Relaxed structures: NbNi3

Films of NbNi3 with (0001) faces were cut to different thicknesses. Each has the bulk's composition, and bare surfaces. The in-plane lattice was held at the bulk's, and all atoms relaxed.

NbNi3 (R-3m), relaxed in r2SCAN+rVV10:
{"group": "R-3m", "cell": {"a": 5.08, "c": 19.266}, "sites": [["Nb", "3a", 0, 0, 0], ["Nb", "6c", 0, 0, 0.2174], ["Ni", "9e", 0, 0.5, 0], ["Ni", "18h", 0.0099, 0.505, 0.2247]]}

The (0001) surface of NbNi3 (R-3m), 6.4 Å film, relaxed in r2SCAN:
12
Lattice="5.0948 0 0 -2.5474 4.4122 0 0 0 17.4525" pbc="T T F"
Nb 0 0 6.573
Ni -1.259 2.214 6.676
Ni 1.259 2.214 6.676
Ni 0 4.396 6.676
Ni 0 1.471 8.726
Nb 2.547 1.471 8.726
Ni -1.274 3.677 8.726
Ni 1.274 3.677 8.726
Ni 1.259 0.727 10.777
Ni 3.836 0.727 10.777
Ni 2.547 2.958 10.777
Nb 0 2.941 10.879

The (0001) surface of NbNi3 (R-3m), 6.4 Å film, relaxed in PBEsol:
12
Lattice="5.0786 0 0 -2.5393 4.3982 0 0 0 17.4525" pbc="T T F"
Nb 0 0 6.589
Ni -1.257 2.207 6.681
Ni 1.257 2.207 6.681
Ni 0 4.383 6.681
Ni 0 1.466 8.726
Nb 2.539 1.466 8.726
Ni -1.27 3.665 8.726
Ni 1.27 3.665 8.726
Ni 1.257 0.726 10.772
Ni 3.822 0.726 10.772
Ni 2.539 2.947 10.772
Nb 0 2.932 10.863

The (0001) surface of NbNi3 (R-3m), 6.4 Å film, relaxed in r2SCAN+rVV10:
12
Lattice="5.0802 0 0 -2.5401 4.3996 0 0 0 17.4525" pbc="T T F"
Nb 0 0 6.573
Ni -1.255 2.208 6.679
Ni 1.255 2.208 6.679
Ni 0 4.382 6.679
Ni 0 1.467 8.726
Nb 2.54 1.467 8.726
Ni -1.27 3.666 8.726
Ni 1.27 3.666 8.726
Ni 1.255 0.725 10.773
Ni 3.825 0.725 10.773
Ni 2.54 2.95 10.773
Nb 0 2.933 10.879

The (0001) surface of NbNi3 (R-3m), 12.8 Å film, relaxed in r2SCAN:
24
Lattice="5.0948 0 0 -2.5474 4.4122 0 0 0 23.8607" pbc="T T F"
Nb 0 0 6.56
Ni -1.252 2.218 6.652
Ni 1.252 2.218 6.652
Ni 0 4.388 6.652
Ni 0 1.47 8.722
Nb 2.547 1.471 8.652
Ni -1.274 3.677 8.722
Ni 1.274 3.677 8.722
Ni 1.24 0.716 10.811
Ni 3.855 0.716 10.811
Ni 2.547 2.981 10.811
Nb 0 2.941 10.953
Nb 2.547 1.471 12.908
Ni 0 1.431 13.05
Ni -1.308 3.697 13.05
Ni 1.308 3.697 13.05
Ni 1.273 0.735 15.139
Ni 3.822 0.735 15.139
Ni 2.547 2.942 15.139
Nb 0 2.941 15.208
Ni 2.547 0.025 17.209
Ni 1.295 2.194 17.209
Ni 3.8 2.194 17.209
Nb 0 0 17.301

The (0001) surface of NbNi3 (R-3m), 12.8 Å film, relaxed in PBEsol:
24
Lattice="5.0786 0 0 -2.5393 4.3982 0 0 0 23.8607" pbc="T T F"
Nb 0 0 6.593
Ni -1.249 2.211 6.673
Ni 1.249 2.211 6.673
Ni 0 4.374 6.673
Ni 0 1.466 8.739
Nb 2.539 1.466 8.666
Ni -1.27 3.665 8.739
Ni 1.27 3.665 8.739
Ni 1.238 0.715 10.82
Ni 3.841 0.715 10.82
Ni 2.539 2.969 10.82
Nb 0 2.932 10.954
Nb 2.539 1.466 12.907
Ni 0 1.43 13.041
Ni -1.301 3.683 13.041
Ni 1.301 3.683 13.041
Ni 1.269 0.733 15.122
Ni 3.809 0.733 15.122
Ni 2.539 2.932 15.122
Nb 0 2.932 15.195
Ni 2.539 0.024 17.188
Ni 1.29 2.187 17.188
Ni 3.788 2.187 17.188
Nb 0 0 17.267

The (0001) surface of NbNi3 (R-3m), 12.8 Å film, relaxed in r2SCAN+rVV10:
24
Lattice="5.0802 0 0 -2.5401 4.3996 0 0 0 23.8607" pbc="T T F"
Nb 0 0 6.567
Ni -1.248 2.212 6.668
Ni 1.248 2.212 6.668
Ni 0 4.374 6.668
Ni 0 1.465 8.733
Nb 2.54 1.467 8.667
Ni -1.271 3.667 8.733
Ni 1.271 3.667 8.733
Ni 1.235 0.713 10.817
Ni 3.845 0.713 10.817
Ni 2.54 2.974 10.817
Nb 0 2.933 10.953
Nb 2.54 1.467 12.908
Ni 0 1.426 13.044
Ni -1.305 3.687 13.044
Ni 1.305 3.687 13.044
Ni 1.269 0.733 15.128
Ni 3.811 0.733 15.128
Ni 2.54 2.934 15.128
Nb 0 2.933 15.194
Ni 2.54 0.025 17.193
Ni 1.292 2.187 17.193
Ni 3.788 2.187 17.193
Nb 0 0 17.294

The (0001) surface of NbNi3 (R-3m), 19.2 Å film, relaxed in r2SCAN:
36
Lattice="5.0948 0 0 -2.5474 4.4122 0 0 0 30.2688" pbc="T T F"
Nb 0 0 6.537
Ni -1.252 2.219 6.634
Ni 1.252 2.219 6.634
Ni 0 4.387 6.634
Nb 2.547 1.471 8.633
Ni 0 1.47 8.703
Ni -1.274 3.677 8.703
Ni 1.274 3.677 8.703
Ni 1.24 0.716 10.796
Ni 3.855 0.716 10.796
Ni 2.547 2.98 10.796
Nb 0 2.941 10.926
Nb 2.547 1.471 12.889
Ni 0 1.428 13.038
Ni -1.31 3.698 13.038
Ni 1.31 3.698 13.038
Ni 1.274 0.735 15.134
Ni 3.821 0.735 15.134
Nb 0 2.941 15.134
Ni 2.547 2.941 15.134
Ni 2.547 0.042 17.231
Ni 1.31 2.185 17.231
Ni 3.785 2.185 17.231
Nb 0 0 17.38
Nb 0 2.941 19.343
Ni 1.307 0.755 19.473
Ni 3.788 0.755 19.473
Ni 2.547 2.903 19.473
Nb 0 0 21.636
Ni 2.547 0.001 21.565
Ni 1.274 2.206 21.565
Ni 3.82 2.206 21.565
Ni 0 1.496 23.635
Ni -1.252 3.664 23.635
Ni 1.252 3.664 23.635
Nb 2.547 1.471 23.732

The (0001) surface of NbNi3 (R-3m), 19.2 Å film, relaxed in PBEsol:
36
Lattice="5.0786 0 0 -2.5393 4.3982 0 0 0 30.2688" pbc="T T F"
Nb 0 0 6.588
Ni -1.249 2.211 6.672
Ni 1.249 2.211 6.672
Ni 0 4.374 6.672
Ni 0 1.466 8.738
Nb 2.539 1.466 8.664
Ni -1.27 3.665 8.738
Ni 1.27 3.665 8.738
Ni 1.238 0.715 10.822
Ni 3.84 0.715 10.822
Ni 2.539 2.968 10.822
Nb 0 2.932 10.945
Nb 2.539 1.466 12.905
Ni 0 1.426 13.045
Ni -1.305 3.685 13.045
Ni 1.305 3.685 13.045
Ni 1.27 0.733 15.134
Ni 3.809 0.733 15.134
Nb 0 2.932 15.134
Ni 2.539 2.932 15.134
Ni 2.539 0.04 17.224
Ni 1.305 2.179 17.224
Ni 3.774 2.179 17.224
Nb 0 0 17.364
Nb 0 2.932 19.324
Ni 1.301 0.751 19.447
Ni 3.778 0.751 19.447
Ni 2.539 2.896 19.447
Ni 2.539 0 21.531
Ni 1.27 2.199 21.531
Ni 3.809 2.199 21.531
Nb 0 0 21.605
Ni 0 1.49 23.597
Ni -1.249 3.653 23.597
Ni 1.249 3.653 23.597
Nb 2.539 1.466 23.681

The (0001) surface of NbNi3 (R-3m), 19.2 Å film, relaxed in r2SCAN+rVV10:
36
Lattice="5.0802 0 0 -2.5401 4.3996 0 0 0 30.2688" pbc="T T F"
Nb 0 0 6.556
Ni -1.248 2.213 6.66
Ni 1.248 2.213 6.66
Ni 0 4.374 6.66
Ni 0 1.465 8.725
Nb 2.54 1.467 8.658
Ni -1.271 3.667 8.725
Ni 1.271 3.667 8.725
Ni 1.236 0.713 10.812
Ni 3.845 0.713 10.812
Ni 2.54 2.973 10.812
Nb 0 2.933 10.938
Nb 2.54 1.467 12.898
Ni 0 1.424 13.044
Ni -1.307 3.688 13.044
Ni 1.307 3.688 13.044
Ni 1.27 0.733 15.134
Ni 3.81 0.733 15.134
Nb 0 2.933 15.134
Ni 2.54 2.933 15.134
Ni 2.54 0.043 17.225
Ni 1.307 2.178 17.225
Ni 3.773 2.178 17.225
Nb 0 0 17.371
Nb 0 2.933 19.331
Ni 1.305 0.753 19.457
Ni 3.776 0.753 19.457
Ni 2.54 2.893 19.457
Ni 2.54 0.001 21.544
Ni 1.271 2.199 21.544
Ni 3.809 2.199 21.544
Nb 0 0 21.611
Ni 0 1.492 23.609
Ni -1.248 3.654 23.609
Ni 1.248 3.654 23.609
Nb 2.54 1.467 23.713
